Relaxed structures: HfTa2C2Si

Hydrostatic pressure was applied to HfTa2C2Si. The atoms and the lattice relaxed at each pressure.

HfTa2C2Si (P-3m1), unstable to distortion according to a learned potential, relaxed in r2SCAN (VASP):
{"group": "P-3m1", "cell": {"a": 3.17, "c": 9.3}, "sites": [["C", "2d", "1/3", "2/3", 0.8489], ["Hf", "1a", 0, 0, 0], ["Si", "1b", 0, 0, 0.5], ["Ta", "2d", "1/3", "2/3", 0.2755]]}

HfTa2C2Si (P-3m1), unstable to distortion according to a learned potential, relaxed in vdW-DF-cx (SIESTA):
{"group": "P-3m1", "cell": {"a": 3.161, "c": 9.302}, "sites": [["C", "2d", "1/3", "2/3", 0.8489], ["Hf", "1a", 0, 0, 0], ["Si", "1b", 0, 0, 0.5], ["Ta", "2d", "1/3", "2/3", 0.2756]]}

HfTa2C2Si (P-3m1), at 2.5 GPa, relaxed in r2SCAN (VASP):
{"group": "P-3m1", "cell": {"a": 3.156, "c": 9.274}, "sites": [["C", "2d", "1/3", "2/3", 0.849], ["Hf", "1a", 0, 0, 0], ["Si", "1b", 0, 0, 0.5], ["Ta", "2d", "1/3", "2/3", 0.2761]]}

HfTa2C2Si (P-3m1), at 2.5 GPa, relaxed in PBEsol (Quantum ESPRESSO):
{"group": "P-3m1", "cell": {"a": 3.132, "c": 9.263}, "sites": [["C", "2d", "1/3", "2/3", 0.8491], ["Hf", "1a", 0, 0, 0], ["Si", "1b", 0, 0, 0.5], ["Ta", "2d", "1/3", "2/3", 0.2761]]}

HfTa2C2Si (P-3m1), at 2.5 GPa, relaxed in vdW-DF-cx (SIESTA):
{"group": "P-3m1", "cell": {"a": 3.148, "c": 9.276}, "sites": [["C", "2d", "1/3", "2/3", 0.849], ["Hf", "1a", 0, 0, 0], ["Si", "1b", 0, 0, 0.5], ["Ta", "2d", "1/3", "2/3", 0.2762]]}

HfTa2C2Si (P-3m1), at 5 GPa, relaxed in r2SCAN (VASP):
{"group": "P-3m1", "cell": {"a": 3.143, "c": 9.252}, "sites": [["C", "2d", "1/3", "2/3", 0.8491], ["Hf", "1a", 0, 0, 0], ["Si", "1b", 0, 0, 0.5], ["Ta", "2d", "1/3", "2/3", 0.2767]]}

HfTa2C2Si (P-3m1), at 5 GPa, relaxed in PBEsol (Quantum ESPRESSO):
{"group": "P-3m1", "cell": {"a": 3.12, "c": 9.239}, "sites": [["C", "2d", "1/3", "2/3", 0.8492], ["Hf", "1a", 0, 0, 0], ["Si", "1b", 0, 0, 0.5], ["Ta", "2d", "1/3", "2/3", 0.2767]]}

HfTa2C2Si (P-3m1), at 5 GPa, relaxed in vdW-DF-cx (SIESTA):
{"group": "P-3m1", "cell": {"a": 3.136, "c": 9.251}, "sites": [["C", "2d", "1/3", "2/3", 0.849], ["Hf", "1a", 0, 0, 0], ["Si", "1b", 0, 0, 0.5], ["Ta", "2d", "1/3", "2/3", 0.2769]]}

HfTa2C2Si (P-3m1), at 10 GPa, relaxed in r2SCAN (VASP):
{"group": "P-3m1", "cell": {"a": 3.119, "c": 9.213}, "sites": [["C", "2d", "1/3", "2/3", 0.8493], ["Hf", "1a", 0, 0, 0], ["Si", "1b", 0, 0, 0.5], ["Ta", "2d", "1/3", "2/3", 0.2778]]}

HfTa2C2Si (P-3m1), at 10 GPa, relaxed in PBEsol (Quantum ESPRESSO):
{"group": "P-3m1", "cell": {"a": 3.096, "c": 9.196}, "sites": [["C", "2d", "1/3", "2/3", 0.8493], ["Hf", "1a", 0, 0, 0], ["Si", "1b", 0, 0, 0.5], ["Ta", "2d", "1/3", "2/3", 0.2778]]}

HfTa2C2Si (P-3m1), at 10 GPa, relaxed in vdW-DF-cx (SIESTA):
{"group": "P-3m1", "cell": {"a": 3.112, "c": 9.203}, "sites": [["C", "2d", "1/3", "2/3", 0.8491], ["Hf", "1a", 0, 0, 0], ["Si", "1b", 0, 0, 0.5], ["Ta", "2d", "1/3", "2/3", 0.2779]]}
